Relaxed structures: WMoO6

In WMoO6, one W atom in 4 was replaced by V or Ta. All runs used one cell of 32 atoms, in which the atoms and the lattice relaxed.

V substituting for W in WMoO6 (Pm), 1 in 4, spin-polarized, relaxed in rev-vdW-DF2 (VASP):
32
Lattice="0 -7.4536 0 2.1335 -3.7268 7.131 -7.6017 3.7268 0.0556" pbc="T T T"
O -2.833 -5.585 0.41
O -2.833 -1.868 0.41
O -6.659 -1.813 0.478
O -6.659 1.813 0.478
Mo -2.919 -5.591 2.084
Mo -2.919 -1.863 2.084
Mo -6.73 -1.868 2.154
Mo -6.73 1.868 2.154
O -4.679 -5.603 2.387
O -0.898 -5.582 2.394
O -4.679 -1.851 2.387
O -0.898 -1.872 2.394
O -6.513 -3.727 2.584
O -2.727 -3.727 2.635
O -2.704 0 2.635
O -6.516 0 2.71
O 1.09 -9.299 4.529
O 1.09 -5.609 4.529
O -2.726 -5.591 4.564
O -2.726 -1.863 4.564
O -0.743 -7.454 4.778
O -4.585 -3.727 4.801
O -0.789 -3.727 4.789
O -4.553 0 4.81
W 1.2 -3.727 5.033
W -2.544 -7.454 5.082
V 1.234 -7.454 5.057
W -2.652 -3.727 5.086
O 1.183 -7.454 6.642
O 1.174 -3.727 6.749
O -2.607 -7.454 6.795
O -2.642 -3.727 6.799

Ta substituting for W in WMoO6 (Pm), 1 in 4, spin-polarized, relaxed in rev-vdW-DF2 (VASP):
32
Lattice="0 -7.4999 0 2.1701 -3.75 7.0471 -7.7287 3.75 0.054" pbc="T T T"
O -2.888 -5.587 0.418
O -6.76 -1.876 0.419
O -2.888 -1.913 0.418
O -6.76 1.876 0.419
Mo -3.014 -5.623 2.093
Mo -6.886 -1.869 2.095
Mo -3.014 -1.877 2.093
Mo -6.886 1.869 2.095
O -4.767 -5.624 2.335
O -0.908 -5.624 2.309
O -4.767 -1.875 2.335
O -0.908 -1.876 2.309
O -6.631 -3.75 2.639
O -6.627 0 2.582
O -2.762 0 2.616
O -2.784 -3.75 2.659
O 1.102 -9.415 4.388
O 1.102 -5.585 4.388
O -2.746 -5.63 4.503
O -2.746 -1.87 4.503
O -0.763 -3.75 4.729
O -0.795 -7.5 4.846
O -4.623 0 4.759
Ta 1.236 -7.5 4.911
O -4.587 -3.75 4.889
W 1.265 -3.75 4.944
W -2.645 -7.5 5.031
W -2.58 -3.75 5.014
O -2.712 -7.5 6.744
O 1.226 -7.5 6.743
O -2.614 -3.75 6.733
O 1.192 -3.75 6.658
